Relaxed structures from a DFT study of Sb on C's site in C (Fd-3m)

They can include metastable forms and reference structures, such as a clean host or a free molecule. Learned potentials proposed many of the starting structures, and made any amorphous part.

A periodic cell (C279Sb, atomic moments summing to 0.4 μB), relaxed in r2SCAN:
280
Lattice="0 -7.1195 10.6792 -7.1195 -10.6792 0 10.6792 0 -7.1195" pbc="T T T"
Sb 4.011 -10.228 -6.673
C 9.282 -1.401 -6.695
C 4.892 -7.54 -5.785
C 6.677 -5.777 -5.785
C 8.451 -4.011 -5.784
C 8.432 -0.444 -5.786
C 2.916 -9.146 -5.591
C 5.786 -6.665 -4.891
C 7.564 -4.895 -4.891
C 5.781 -3.116 -4.893
C 9.342 -3.124 -4.89
C 7.556 -1.339 -4.892
C 2.158 -10.211 -4.832
C 3.981 -8.388 -4.832
C 3.115 -11.121 -3.986
C 1.286 -9.338 -3.96
C 4.891 -9.343 -3.989
C 6.673 -7.563 -4.004
C 3.107 -7.514 -3.96
C 4.893 -5.775 -4
C 6.674 -4.003 -4.004
C 4.893 -2.227 -4.004
C 8.454 -2.225 -4.005
C 6.668 -0.445 -4.001
C 2.221 -12.017 -3.108
C 0.42 -10.231 -3.091
C 4.003 -10.231 -3.104
C 2.213 -8.442 -3.093
C 5.785 -8.449 -3.11
C 0.443 -6.668 -3.113
C 7.564 -6.674 -3.114
C 3.999 -6.648 -3.092
C 2.225 -4.89 -3.11
C 5.786 -4.891 -3.114
C 4.005 -3.115 -3.113
C 7.565 -3.115 -3.115
C 5.785 -1.339 -3.114
C 3.115 -12.908 -2.22
C -2.217 -11.123 -2.227
C 1.329 -11.123 -2.218
C 4.896 -11.122 -2.221
C -0.456 -9.341 -2.212
C 3.108 -9.339 -2.216
C 1.328 -7.556 -2.214
C 4.888 -7.556 -2.222
C -0.443 -5.781 -2.225
C 3.114 -5.771 -2.211
C 6.672 -5.783 -2.226
C 1.337 -4.008 -2.226
C 4.895 -4.003 -2.222
C 8.454 -4.006 -2.226
C 3.117 -2.226 -2.223
C 6.676 -2.226 -2.225
C 2.222 -13.794 -1.335
C 0.444 -12.016 -1.332
C 4.004 -12.008 -1.339
C -1.337 -10.232 -1.329
C 2.22 -10.232 -1.331
C 5.784 -10.232 -1.334
C 0.44 -8.45 -1.328
C 4.001 -8.45 -1.333
C 7.56 -8.454 -1.339
C -3.092 -8.442 -1.341
C -1.329 -6.668 -1.335
C 2.223 -6.669 -1.328
C 5.778 -6.675 -1.339
C 0.448 -4.898 -1.334
C 4.005 -4.891 -1.328
C 7.564 -4.894 -1.338
C 2.231 -3.122 -1.335
C 5.788 -3.117 -1.336
C 4.015 -1.338 -1.336
C 3.115 -14.681 -0.451
C 4.895 -12.891 -0.458
C 6.66 -7.565 -0.458
C 8.449 -5.786 -0.453
C 1.333 -12.904 -0.444
C -3.979 -11.123 -0.443
C -0.444 -11.123 -0.443
C 3.111 -11.122 -0.446
C -2.217 -9.34 -0.442
C 1.332 -9.34 -0.442
C 4.889 -9.344 -0.447
C -0.443 -7.559 -0.441
C 3.113 -7.562 -0.442
C -3.959 -7.516 -0.447
C -2.212 -5.772 -0.446
C 1.336 -5.784 -0.44
C 4.894 -5.785 -0.445
C -0.443 -4.012 -0.446
C 3.123 -4.009 -0.439
C 6.676 -4.007 -0.445
C 1.338 -2.247 -0.442
C 4.905 -2.231 -0.443
C 0.445 -13.796 0.445
C 4.007 -13.769 0.42
C -1.329 -12.015 0.446
C 2.221 -12.011 0.443
C 5.784 -12.007 0.438
C -3.099 -10.233 0.448
C 0.444 -10.231 0.446
C 4 -10.233 0.442
C 2.223 -8.453 0.446
C 5.777 -8.456 0.439
C -4.832 -8.392 0.425
C -1.33 -8.449 0.448
C 0.446 -6.673 0.449
C 4.004 -6.676 0.445
C 7.542 -6.681 0.42
C -3.09 -6.649 0.443
C -1.329 -4.893 0.446
C 2.229 -4.9 0.448
C 5.789 -4.902 0.445
C 9.341 -4.894 0.438
C 0.449 -3.13 0.447
C 4.032 -3.139 0.45
C 2.291 -1.4 0.468
C 1.334 -14.685 1.333
C -3.956 -12.949 1.34
C -0.442 -12.906 1.336
C 3.113 -12.896 1.328
C -2.212 -11.127 1.34
C 1.333 -11.121 1.334
C 4.89 -11.122 1.329
C 6.662 -9.352 1.328
C -3.984 -9.343 1.337
C -0.442 -9.341 1.337
C 3.113 -9.343 1.333
C -2.217 -7.557 1.337
C 1.336 -7.564 1.337
C 4.891 -7.567 1.332
C 8.408 -7.572 1.289
C -0.443 -5.785 1.338
C 3.117 -5.788 1.337
C 6.671 -5.791 1.328
C 10.237 -5.786 1.315
C 1.341 -4.017 1.342
C 4.909 -4.02 1.335
C -0.443 -2.249 1.336
C -5.589 -11.322 1.527
C 4.027 -15.512 2.161
C -1.33 -13.8 2.225
C 2.22 -13.785 2.22
C -3.091 -12.024 2.236
C 0.444 -12.01 2.223
C 4.001 -12.01 2.22
C -1.328 -10.232 2.228
C 2.224 -10.232 2.223
C 5.777 -10.24 2.22
C 0.448 -8.453 2.226
C 4.003 -8.457 2.223
C 7.541 -8.467 2.214
C -3.107 -8.45 2.23
C -1.331 -6.674 2.229
C 2.227 -6.677 2.227
C 5.781 -6.679 2.222
C 9.281 -6.699 2.162
C 0.448 -4.901 2.23
C 4.011 -4.904 2.227
C 7.558 -4.895 2.219
C 2.238 -3.139 2.236
C -6.65 -12.081 2.288
C -4.832 -10.256 2.288
C 1.315 -16.467 3.112
C -0.449 -14.682 3.113
C 3.112 -14.662 3.114
C -2.214 -12.908 3.119
C 1.329 -12.896 3.113
C 4.892 -12.896 3.11
C -0.444 -11.122 3.116
C 3.112 -11.121 3.111
C 6.661 -11.135 3.112
C 8.408 -9.393 3.112
C -2.217 -9.342 3.12
C 1.336 -9.344 3.114
C 4.891 -9.347 3.111
C -0.441 -7.564 3.117
C 3.116 -7.567 3.114
C 6.663 -7.571 3.11
C -2.225 -5.786 3.117
C 1.339 -5.789 3.118
C 4.895 -5.79 3.114
C -0.443 -4.013 3.121
C 3.123 -4.019 3.121
C -5.779 -12.952 3.161
C -3.957 -11.129 3.16
C -1.337 -15.575 4.002
C 2.159 -15.511 4.024
C -3.109 -13.797 4.007
C 0.421 -13.771 4.004
C 4 -13.778 4.003
C -4.884 -12.022 4.025
C -1.336 -12.009 4.009
C 2.222 -12.008 4.002
C 5.779 -12.016 4.003
C 7.539 -10.26 4.002
C -3.093 -10.234 4.028
C 0.446 -10.233 4.004
C 4.003 -10.235 4.002
C -1.331 -8.453 4.006
C 2.227 -8.456 4.003
C 5.779 -8.46 4.003
C 0.448 -6.677 4.006
C 4.007 -6.679 4.004
C 7.551 -6.677 4.001
C -1.336 -4.898 4.006
C 2.23 -4.903 4.01
C 0.448 -3.141 4.029
C -0.452 -16.462 4.893
C -2.223 -14.684 4.893
C 1.288 -14.635 4.896
C -3.997 -12.908 4.902
C -0.456 -12.894 4.892
C 3.109 -12.891 4.897
C -2.216 -11.121 4.904
C 1.333 -11.122 4.893
C 4.892 -11.123 4.894
C 6.666 -9.351 4.894
C -4.004 -9.342 4.897
C -0.444 -9.345 4.894
C 3.116 -9.346 4.892
C -2.226 -7.565 4.893
C 1.338 -7.566 4.893
C 4.895 -7.568 4.893
C -0.444 -5.787 4.894
C 3.12 -5.789 4.894
C 1.338 -4.018 4.906
C -3.109 -15.574 5.779
C 0.422 -15.562 5.792
C -4.89 -13.795 5.784
C -1.34 -13.789 5.784
C 2.213 -13.769 5.793
C -3.111 -12.013 5.788
C 0.44 -12.013 5.78
C 4.004 -12.008 5.786
C -1.33 -10.238 5.786
C 2.227 -10.235 5.782
C 0.447 -8.457 5.78
C 4.006 -8.459 5.782
C -1.336 -6.676 5.78
C 2.23 -6.678 5.782
C 5.787 -6.675 5.779
C 0.447 -4.901 5.787
C -2.212 -16.463 6.662
C -3.997 -14.68 6.666
C -0.453 -14.675 6.678
C -2.226 -12.903 6.675
C 1.329 -12.892 6.678
C -4.006 -11.122 6.672
C -0.443 -11.133 6.665
C 3.114 -11.121 6.676
C 1.336 -9.35 6.668
C -2.229 -9.348 6.664
C -0.447 -7.569 6.664
C 3.122 -7.565 6.668
C 1.339 -5.787 6.669
C -3.089 -17.352 7.541
C -4.884 -15.566 7.543
C 0.445 -10.257 7.543
C -1.343 -8.466 7.543
C -1.334 -15.57 7.565
C -3.113 -13.791 7.562
C -1.335 -12.018 7.56
C -3.118 -10.236 7.559
C 2.23 -8.459 7.558
C 0.447 -6.678 7.553
C -3.956 -16.461 8.411
C -5.781 -14.637 8.408
C -4.002 -12.895 8.447
C -2.23 -11.132 8.447
C -0.448 -9.39 8.41
C 1.337 -7.565 8.436
C -2.216 -14.675 8.452
C -4.828 -17.331 9.282
C -4.887 -13.771 9.334
C -3.115 -12.013 9.34
C -1.343 -10.257 9.335
C 0.425 -8.522 9.284
C -5.591 -16.271 10.042
C -0.638 -7.762 10.043

A periodic cell (C127Sb, charge +1), relaxed in HSE06:
128
Lattice="7.1195 -7.1195 0 7.1195 0 7.1195 0 -7.1195 7.1195" pbc="T T T"
C 4.865 -3.974 1.331
C 3.147 -2.256 1.332
C 6.489 -5.602 1.517
C 1.522 -0.633 1.522
C 3.993 -4.892 2.226
C 2.228 -3.127 2.226
C 7.582 -8.51 2.279
C 5.728 -6.658 2.278
C 6.676 -7.564 3.129
C 4.865 -5.786 3.143
C 8.454 -5.787 3.129
C 3.115 -4.006 3.111
C 6.677 -3.975 3.143
C 1.336 -2.256 3.144
C 4.898 -2.224 3.111
C 3.147 -0.445 3.143
C 7.566 -10.234 4.003
C 5.782 -8.456 4.007
C 9.347 -8.458 4.015
C 4.004 -6.673 4.002
C 7.564 -6.675 4.014
C 2.228 -4.891 3.99
C 5.781 -4.892 4.014
C 4.005 -3.115 4.002
C 6.677 -9.343 4.894
C 4.897 -7.564 4.894
C 8.456 -7.566 4.899
C 3.147 -5.785 4.861
C 6.675 -5.784 4.899
C 10.234 -5.786 4.894
C 1.336 -3.974 4.861
C 4.898 -4.006 4.894
C 8.455 -4.007 4.894
C 6.677 -2.256 4.862
C 3.115 -2.224 4.894
C 4.865 -0.444 4.862
C 7.582 -11.959 5.726
C 2.28 -6.655 5.726
C 5.782 -10.23 5.781
C 9.347 -10.222 5.779
C 4.008 -8.456 5.781
C 7.563 -8.453 5.785
C 11.112 -8.458 5.779
C 5.786 -6.676 5.785
C 9.342 -6.674 5.785
C 4.017 -4.891 5.779
C 7.564 -4.897 5.785
C 5.781 -3.127 5.779
C 1.522 -5.597 6.483
C 6.489 -0.629 6.488
C 6.676 -11.108 6.673
C 4.897 -9.343 6.673
C 8.456 -9.338 6.671
C 3.132 -7.563 6.674
C 6.677 -7.564 6.673
C 10.229 -7.565 6.672
C 4.902 -5.784 6.672
C 8.455 -5.786 6.673
C 11.999 -5.786 6.673
C 3.147 -3.974 6.673
C 6.675 -4.011 6.672
C 10.234 -4.006 6.673
C 4.865 -2.256 6.673
C 8.454 -2.241 6.674
C 9.4 -11.958 7.542
C 12.847 -8.51 7.545
Sb 7.569 -13.794 7.562
C 5.728 -11.959 7.579
C 4.004 -10.235 7.564
C 7.564 -10.223 7.562
C 11.124 -10.234 7.561
C 2.28 -8.511 7.583
C 5.786 -8.453 7.561
C 9.342 -8.453 7.563
C 4.016 -6.675 7.562
C 7.564 -6.675 7.562
C 11.112 -6.675 7.562
C 5.786 -4.897 7.563
C 9.342 -4.897 7.562
C 7.564 -3.126 7.563
C 8.454 -11.108 8.45
C 6.675 -9.339 8.453
C 10.234 -9.343 8.451
C 4.902 -7.565 8.453
C 8.455 -7.564 8.451
C 11.999 -7.564 8.451
C 3.132 -5.786 8.451
C 6.677 -5.786 8.451
C 10.229 -5.784 8.453
C 4.897 -4.007 8.451
C 8.456 -4.011 8.453
C 6.676 -2.241 8.452
C 11.128 -12.013 9.343
C 5.781 -10.223 9.345
C 9.345 -10.23 9.343
C 12.902 -10.239 9.344
C 4.017 -8.458 9.345
C 7.564 -8.453 9.34
C 11.118 -8.456 9.344
C 5.786 -6.674 9.34
C 9.342 -6.675 9.34
C 7.563 -4.897 9.34
C 9.399 -13.814 9.399
C 7.545 -11.959 9.398
C 10.235 -11.125 10.232
C 8.455 -9.343 10.23
C 12.015 -9.345 10.232
C 6.675 -7.565 10.226
C 10.234 -7.564 10.23
C 4.897 -5.786 10.23
C 8.456 -5.784 10.226
C 6.677 -4.006 10.23
C 11.124 -13.796 11.122
C 9.345 -12.013 11.127
C 12.902 -12.013 11.117
C 7.563 -10.235 11.122
C 11.123 -10.235 11.122
C 5.781 -8.458 11.11
C 9.345 -8.456 11.117
C 7.564 -6.674 11.11
C 12.015 -11.124 12.012
C 10.235 -9.344 12.012
C 8.454 -7.563 11.995
C 6.677 -5.785 11.995
C 12.848 -13.811 12.846
C 7.545 -8.51 12.845
C 11.118 -12.013 12.9
C 9.345 -10.239 12.901

A periodic cell (C127Sb, net moment 1 μB), relaxed in HSE06:
128
Lattice="7.1195 -7.1195 0 7.1195 0 7.1195 0 -7.1195 7.1195" pbc="T T T"
C 4.863 -3.972 1.328
C 3.149 -2.258 1.329
C 6.483 -5.594 1.512
C 1.53 -0.641 1.514
C 3.991 -4.891 2.225
C 2.23 -3.128 2.228
C 7.587 -8.51 2.274
C 5.727 -6.651 2.275
C 6.68 -7.56 3.116
C 4.862 -5.784 3.14
C 8.449 -5.788 3.118
C 3.114 -4.005 3.111
C 6.674 -3.972 3.141
C 1.339 -2.26 3.141
C 4.898 -2.226 3.11
C 3.149 -0.447 3.14
C 7.568 -10.235 4.002
C 5.784 -8.454 4.002
C 9.348 -8.46 4.012
C 4.004 -6.67 4.003
C 7.563 -6.675 4.006
C 2.229 -4.889 3.993
C 5.779 -4.889 4.012
C 4.004 -3.115 4.002
C 6.677 -9.342 4.891
C 4.898 -7.563 4.891
C 8.456 -7.565 4.894
C 3.149 -5.783 4.865
C 6.675 -5.785 4.894
C 10.233 -5.787 4.891
C 1.339 -3.97 4.864
C 4.898 -4.004 4.895
C 8.454 -4.008 4.892
C 6.674 -2.259 4.864
C 3.114 -2.225 4.894
C 4.862 -0.447 4.864
C 7.587 -11.959 5.731
C 2.282 -6.649 5.73
C 5.785 -10.227 5.778
C 9.349 -10.221 5.777
C 4.011 -8.454 5.778
C 7.565 -8.451 5.781
C 11.111 -8.459 5.779
C 5.787 -6.674 5.782
C 9.341 -6.675 5.781
C 4.018 -4.889 5.779
C 7.563 -4.898 5.782
C 5.778 -3.129 5.779
C 1.531 -5.589 6.49
C 6.482 -0.637 6.493
C 6.678 -11.107 6.672
C 4.899 -9.342 6.671
C 8.457 -9.337 6.671
C 3.135 -7.562 6.673
C 6.678 -7.563 6.671
C 10.229 -7.565 6.671
C 4.904 -5.783 6.671
C 8.455 -5.786 6.672
C 11.997 -5.787 6.673
C 3.15 -3.972 6.676
C 6.675 -4.012 6.672
C 10.233 -4.008 6.671
C 4.863 -2.258 6.677
C 8.453 -2.244 6.674
C 9.402 -11.957 7.545
C 12.847 -8.511 7.547
Sb 7.567 -13.794 7.562
C 5.727 -11.959 7.577
C 4.005 -10.235 7.562
C 7.564 -10.221 7.561
C 11.124 -10.234 7.562
C 2.283 -8.512 7.579
C 5.787 -8.453 7.561
C 9.342 -8.452 7.563
C 4.017 -6.675 7.562
C 7.564 -6.675 7.562
C 11.111 -6.675 7.562
C 5.787 -4.897 7.564
C 9.341 -4.898 7.561
C 7.564 -3.128 7.563
C 8.453 -11.106 8.451
C 6.675 -9.337 8.452
C 10.233 -9.342 8.453
C 4.904 -7.566 8.453
C 8.455 -7.563 8.453
C 11.997 -7.562 8.451
C 3.135 -5.788 8.451
C 6.678 -5.787 8.453
C 10.229 -5.784 8.453
C 4.899 -4.007 8.453
C 8.457 -4.013 8.453
C 6.678 -2.243 8.453
C 11.13 -12.015 9.346
C 5.778 -10.221 9.345
C 9.343 -10.228 9.345
C 12.904 -10.242 9.346
C 4.018 -8.461 9.345
C 7.563 -8.452 9.343
C 11.117 -8.454 9.346
C 5.787 -6.675 9.343
C 9.341 -6.674 9.343
C 7.565 -4.898 9.343
C 9.402 -13.82 9.394
C 7.539 -11.957 9.395
C 10.235 -11.126 10.231
C 8.454 -9.342 10.233
C 12.016 -9.344 10.232
C 6.675 -7.565 10.231
C 10.233 -7.563 10.233
C 4.898 -5.787 10.233
C 8.456 -5.785 10.231
C 6.677 -4.007 10.233
C 11.123 -13.799 11.122
C 9.342 -12.015 11.122
C 12.903 -12.015 11.122
C 7.559 -10.235 11.122
C 11.123 -10.235 11.122
C 5.779 -8.46 11.112
C 9.342 -8.455 11.122
C 7.563 -6.675 11.118
C 12.016 -11.125 12.012
C 10.235 -9.343 12.013
C 8.449 -7.561 12.007
C 6.68 -5.79 12.008
C 12.847 -13.818 12.849
C 7.539 -8.512 12.849
C 11.117 -12.016 12.898
C 9.343 -10.241 12.899

A periodic cell (C127Sb, charge -1, net moment 2 μB), relaxed in HSE06:
128
Lattice="7.1195 -7.1195 0 7.1195 0 7.1195 0 -7.1195 7.1195" pbc="T T T"
C 4.863 -3.96 1.342
C 3.141 -2.25 1.327
C 1.514 -0.616 1.493
C 6.475 -5.537 1.572
C 3.993 -4.884 2.233
C 2.226 -3.125 2.227
C 7.58 -8.496 2.263
C 5.729 -6.629 2.289
C 6.679 -7.552 3.117
C 8.451 -5.781 3.124
C 3.111 -4.005 3.113
C 1.336 -2.255 3.137
C 4.897 -2.223 3.109
C 3.14 -0.444 3.133
C 4.86 -5.77 3.155
C 6.677 -3.963 3.151
C 7.567 -10.235 4.003
C 5.785 -8.451 4.004
C 9.345 -8.459 4.009
C 4.002 -6.667 4.009
C 7.564 -6.671 4.009
C 2.225 -4.89 3.996
C 5.775 -4.882 4.019
C 4.002 -3.115 4.002
C 4.86 -0.46 4.85
C 6.677 -9.342 4.893
C 4.898 -7.562 4.893
C 8.457 -7.563 4.895
C 3.14 -5.786 4.872
C 6.675 -5.781 4.897
C 10.242 -5.787 4.894
C 1.336 -3.976 4.868
C 4.897 -4.007 4.896
C 8.458 -4.008 4.892
C 6.677 -2.267 4.854
C 3.111 -2.225 4.892
C 7.58 -11.973 5.742
C 2.272 -6.652 5.74
C 5.787 -10.228 5.783
C 9.346 -10.224 5.778
C 4.01 -8.454 5.78
C 7.567 -8.451 5.782
C 11.112 -8.466 5.771
C 5.788 -6.672 5.783
C 9.349 -6.676 5.782
C 4.012 -4.891 5.781
C 7.566 -4.898 5.782
C 5.775 -3.135 5.771
C 6.475 -0.693 6.433
C 1.514 -5.614 6.512
C 6.677 -11.109 6.682
C 4.899 -9.342 6.673
C 8.458 -9.338 6.673
C 3.129 -7.562 6.674
C 6.679 -7.562 6.673
C 10.241 -7.566 6.671
C 4.902 -5.784 6.672
C 8.461 -5.786 6.672
C 12.026 -5.797 6.682
C 3.141 -3.98 6.678
C 6.675 -4.014 6.668
C 10.242 -4.01 6.673
C 4.863 -2.27 6.663
C 8.454 -2.247 6.667
C 9.392 -11.967 7.547
C 12.849 -8.522 7.523
Sb 7.459 -13.794 7.562
C 5.729 -11.947 7.601
C 4.003 -10.229 7.566
C 7.565 -10.221 7.565
C 11.123 -10.24 7.558
C 2.272 -8.502 7.577
C 5.788 -8.452 7.563
C 9.35 -8.451 7.562
C 4.012 -6.675 7.562
C 7.568 -6.675 7.562
C 11.127 -6.675 7.562
C 5.788 -4.898 7.562
C 9.35 -4.898 7.562
C 7.565 -3.128 7.559
C 12.026 -7.553 8.442
C 6.677 -2.241 8.443
C 8.455 -11.103 8.457
C 6.675 -9.336 8.456
C 10.242 -9.34 8.451
C 4.902 -7.566 8.453
C 8.461 -7.563 8.452
C 3.129 -5.787 8.45
C 6.679 -5.787 8.452
C 10.241 -5.784 8.454
C 4.899 -4.008 8.452
C 8.458 -4.012 8.452
C 11.13 -12.015 9.344
C 9.349 -10.226 9.344
C 12.907 -10.241 9.342
C 4.012 -8.458 9.344
C 7.566 -8.452 9.342
C 11.131 -8.448 9.341
C 5.788 -6.677 9.341
C 9.349 -6.674 9.342
C 7.567 -4.899 9.342
C 9.391 -13.816 9.385
C 7.54 -11.94 9.413
C 5.775 -10.215 9.353
C 10.238 -11.125 10.231
C 8.458 -9.341 10.232
C 12.022 -9.341 10.23
C 6.675 -7.569 10.228
C 10.242 -7.563 10.23
C 4.898 -5.788 10.232
C 8.457 -5.786 10.23
C 6.677 -4.008 10.231
C 11.122 -13.802 11.115
C 9.348 -12.015 11.126
C 12.905 -12.018 11.121
C 7.562 -10.235 11.122
C 11.129 -10.235 11.122
C 5.775 -8.468 11.105
C 9.348 -8.454 11.118
C 7.565 -6.679 11.115
C 12.022 -11.128 12.014
C 10.239 -9.344 12.012
C 8.452 -7.568 12.001
C 6.679 -5.798 12.007
C 12.848 -13.84 12.835
C 7.541 -8.529 12.831
C 11.131 -12.021 12.903
C 9.349 -10.243 12.9

A periodic cell (C127Sb, charge +1), relaxed in DD-RSH-CAM:
128
Lattice="7.1195 -7.1195 0 7.1195 0 7.1195 0 -7.1195 7.1195" pbc="T T T"
C 4.866 -3.974 1.331
C 3.147 -2.256 1.332
C 6.489 -5.601 1.517
C 1.522 -0.634 1.522
C 3.992 -4.892 2.226
C 2.228 -3.127 2.226
C 7.582 -8.51 2.279
C 5.728 -6.658 2.278
C 6.677 -7.564 3.13
C 4.866 -5.787 3.143
C 8.454 -5.787 3.129
C 3.115 -4.006 3.111
C 6.678 -3.975 3.143
C 1.335 -2.256 3.144
C 4.898 -2.224 3.111
C 3.147 -0.444 3.143
C 7.566 -10.234 4.003
C 5.782 -8.456 4.007
C 9.347 -8.458 4.015
C 4.004 -6.673 4.002
C 7.564 -6.675 4.014
C 2.228 -4.891 3.99
C 5.781 -4.892 4.014
C 4.005 -3.115 4.002
C 6.677 -9.343 4.894
C 4.897 -7.564 4.894
C 8.456 -7.566 4.899
C 3.147 -5.786 4.861
C 6.675 -5.784 4.899
C 10.234 -5.786 4.894
C 1.335 -3.974 4.861
C 4.898 -4.006 4.894
C 8.455 -4.007 4.894
C 6.678 -2.256 4.862
C 3.115 -2.224 4.894
C 4.865 -0.443 4.862
C 7.582 -11.959 5.726
C 2.28 -6.654 5.726
C 5.782 -10.23 5.781
C 9.347 -10.222 5.779
C 4.008 -8.456 5.781
C 7.563 -8.453 5.785
C 11.112 -8.458 5.779
C 5.786 -6.676 5.785
C 9.341 -6.674 5.785
C 4.017 -4.891 5.779
C 7.564 -4.897 5.785
C 5.781 -3.127 5.78
C 1.522 -5.596 6.482
C 6.488 -0.629 6.487
C 6.677 -11.108 6.673
C 4.897 -9.343 6.673
C 8.456 -9.338 6.671
C 3.132 -7.563 6.674
C 6.677 -7.564 6.673
C 10.229 -7.565 6.672
C 4.902 -5.784 6.672
C 8.455 -5.786 6.673
C 11.999 -5.786 6.673
C 3.147 -3.974 6.673
C 6.675 -4.011 6.672
C 10.234 -4.006 6.673
C 4.865 -2.256 6.674
C 8.454 -2.241 6.674
C 9.4 -11.958 7.541
C 12.847 -8.51 7.545
Sb 7.569 -13.794 7.562
C 5.728 -11.959 7.58
C 4.004 -10.235 7.564
C 7.564 -10.223 7.562
C 11.124 -10.234 7.56
C 2.28 -8.511 7.583
C 5.786 -8.453 7.561
C 9.341 -8.453 7.563
C 4.016 -6.675 7.562
C 7.564 -6.675 7.562
C 11.112 -6.675 7.562
C 5.786 -4.897 7.563
C 9.341 -4.897 7.562
C 7.564 -3.126 7.563
C 8.454 -11.108 8.45
C 6.675 -9.338 8.453
C 10.234 -9.343 8.451
C 4.903 -7.565 8.453
C 8.455 -7.564 8.451
C 11.999 -7.564 8.451
C 3.132 -5.787 8.45
C 6.677 -5.786 8.451
C 10.229 -5.784 8.453
C 4.897 -4.007 8.451
C 8.456 -4.011 8.453
C 6.677 -2.242 8.451
C 11.128 -12.013 9.343
C 5.781 -10.223 9.345
C 9.345 -10.23 9.343
C 12.902 -10.239 9.344
C 4.017 -8.458 9.345
C 7.564 -8.452 9.34
C 11.118 -8.456 9.344
C 5.786 -6.674 9.34
C 9.341 -6.675 9.34
C 7.563 -4.897 9.34
C 9.399 -13.815 9.399
C 7.544 -11.959 9.398
C 10.235 -11.125 10.232
C 8.455 -9.343 10.23
C 12.015 -9.345 10.232
C 6.675 -7.565 10.225
C 10.234 -7.564 10.23
C 4.897 -5.786 10.23
C 8.456 -5.784 10.225
C 6.677 -4.006 10.23
C 11.124 -13.796 11.122
C 9.345 -12.013 11.126
C 12.902 -12.013 11.117
C 7.562 -10.235 11.122
C 11.123 -10.235 11.122
C 5.781 -8.457 11.11
C 9.345 -8.456 11.117
C 7.564 -6.674 11.11
C 12.015 -11.125 12.012
C 10.235 -9.344 12.012
C 8.454 -7.563 11.995
C 6.677 -5.786 11.995
C 12.848 -13.812 12.846
C 7.544 -8.51 12.845
C 11.118 -12.013 12.9
C 9.345 -10.239 12.901

A periodic cell (C127Sb, net moment 1 μB), relaxed in DD-RSH-CAM:
128
Lattice="7.1195 -7.1195 0 7.1195 0 7.1195 0 -7.1195 7.1195" pbc="T T T"
C 4.863 -3.972 1.328
C 3.15 -2.258 1.328
C 6.482 -5.594 1.512
C 1.53 -0.641 1.516
C 3.991 -4.891 2.225
C 2.229 -3.128 2.228
C 7.587 -8.51 2.274
C 5.727 -6.651 2.275
C 6.68 -7.56 3.117
C 4.862 -5.784 3.14
C 8.449 -5.789 3.118
C 3.115 -4.005 3.111
C 6.675 -3.972 3.141
C 1.338 -2.26 3.141
C 4.898 -2.226 3.11
C 3.149 -0.446 3.14
C 7.569 -10.235 4.002
C 5.784 -8.454 4.003
C 9.348 -8.46 4.012
C 4.004 -6.67 4.003
C 7.563 -6.675 4.007
C 2.229 -4.889 3.993
C 5.779 -4.889 4.012
C 4.004 -3.115 4.002
C 6.677 -9.342 4.891
C 4.898 -7.563 4.892
C 8.456 -7.565 4.894
C 3.149 -5.784 4.864
C 6.675 -5.785 4.894
C 10.233 -5.787 4.892
C 1.339 -3.97 4.864
C 4.898 -4.004 4.895
C 8.454 -4.008 4.892
C 6.675 -2.259 4.864
C 3.115 -2.225 4.894
C 4.862 -0.446 4.864
C 7.587 -11.959 5.73
C 2.282 -6.648 5.729
C 5.785 -10.228 5.778
C 9.349 -10.221 5.777
C 4.01 -8.454 5.779
C 7.564 -8.451 5.781
C 11.111 -8.459 5.779
C 5.787 -6.675 5.782
C 9.341 -6.675 5.781
C 4.018 -4.889 5.779
C 7.563 -4.898 5.782
C 5.778 -3.129 5.779
C 1.531 -5.589 6.489
C 6.482 -0.637 6.492
C 6.679 -11.107 6.672
C 4.899 -9.342 6.671
C 8.457 -9.337 6.671
C 3.135 -7.562 6.674
C 6.678 -7.563 6.671
C 10.229 -7.565 6.671
C 4.904 -5.783 6.671
C 8.455 -5.786 6.672
C 11.997 -5.788 6.673
C 3.15 -3.972 6.676
C 6.675 -4.012 6.672
C 10.233 -4.008 6.672
C 4.863 -2.258 6.677
C 8.453 -2.244 6.674
C 9.402 -11.957 7.544
C 12.847 -8.51 7.546
Sb 7.568 -13.794 7.562
C 5.727 -11.959 7.578
C 4.005 -10.235 7.563
C 7.564 -10.221 7.561
C 11.124 -10.234 7.562
C 2.282 -8.512 7.581
C 5.787 -8.453 7.561
C 9.341 -8.452 7.563
C 4.017 -6.675 7.562
C 7.564 -6.675 7.562
C 11.111 -6.675 7.562
C 5.787 -4.897 7.564
C 9.341 -4.898 7.561
C 7.564 -3.128 7.563
C 8.453 -11.106 8.45
C 6.675 -9.337 8.452
C 10.233 -9.342 8.453
C 4.904 -7.566 8.453
C 8.455 -7.563 8.453
C 11.997 -7.562 8.451
C 3.135 -5.788 8.45
C 6.678 -5.787 8.453
C 10.229 -5.784 8.453
C 4.899 -4.007 8.453
C 8.457 -4.013 8.453
C 6.678 -2.243 8.452
C 11.13 -12.015 9.346
C 5.778 -10.221 9.345
C 9.343 -10.229 9.344
C 12.904 -10.241 9.346
C 4.018 -8.461 9.345
C 7.563 -8.452 9.342
C 11.117 -8.453 9.345
C 5.787 -6.675 9.343
C 9.341 -6.674 9.343
C 7.564 -4.898 9.343
C 9.401 -13.821 9.395
C 7.538 -11.958 9.395
C 10.235 -11.126 10.231
C 8.454 -9.342 10.233
C 12.016 -9.344 10.232
C 6.675 -7.565 10.23
C 10.233 -7.563 10.233
C 4.898 -5.787 10.233
C 8.456 -5.785 10.23
C 6.677 -4.007 10.233
C 11.123 -13.799 11.122
C 9.342 -12.015 11.122
C 12.903 -12.015 11.122
C 7.559 -10.235 11.122
C 11.123 -10.235 11.122
C 5.779 -8.46 11.112
C 9.342 -8.454 11.122
C 7.563 -6.675 11.117
C 12.016 -11.125 12.012
C 10.235 -9.343 12.013
C 8.449 -7.561 12.006
C 6.68 -5.79 12.007
C 12.847 -13.818 12.849
C 7.538 -8.512 12.848
C 11.117 -12.016 12.898
C 9.343 -10.241 12.899
